Relaxed structures: TaNbN2

In TaNbN2, every Nb atom was replaced by V, Mo or W. Each began in the structure of TaNbN2, and the atoms and the lattice relaxed within its symmetry.

TaVN2 (P-6m2), relaxed in PBE (SIESTA):
{"group": "P-6m2", "cell": {"a": 2.872, "c": 5.553}, "sites": [["N", "2i", "2/3", "1/3", 0.2631], ["Ta", "1a", 0, 0, 0], ["V", "1b", 0, 0, 0.5]]}

TaWN2 (P-6m2), relaxed in r2SCAN (our DFT code):
{"group": "P-6m2", "cell": {"a": 2.9, "c": 5.751}, "sites": [["N", "2i", "2/3", "1/3", 0.2533], ["Ta", "1a", 0, 0, 0], ["W", "1b", 0, 0, 0.5]]}

TaVN2 (P-6m2), held on the lattice of TaNbN2, relaxed in r2SCAN (our DFT code):
{"group": "P-6m2", "cell": {"a": 2.945, "c": 5.764}, "sites": [["N", "2i", "2/3", "1/3", 0.2606], ["Ta", "1a", 0, 0, 0], ["V", "1b", 0, 0, 0.5]]}

TaVN2 (P-6m2), held on the lattice of TaNbN2, relaxed in PBE (SIESTA):
{"group": "P-6m2", "cell": {"a": 2.959, "c": 5.791}, "sites": [["N", "2i", "2/3", "1/3", 0.26], ["Ta", "1a", 0, 0, 0], ["V", "1b", 0, 0, 0.5]]}
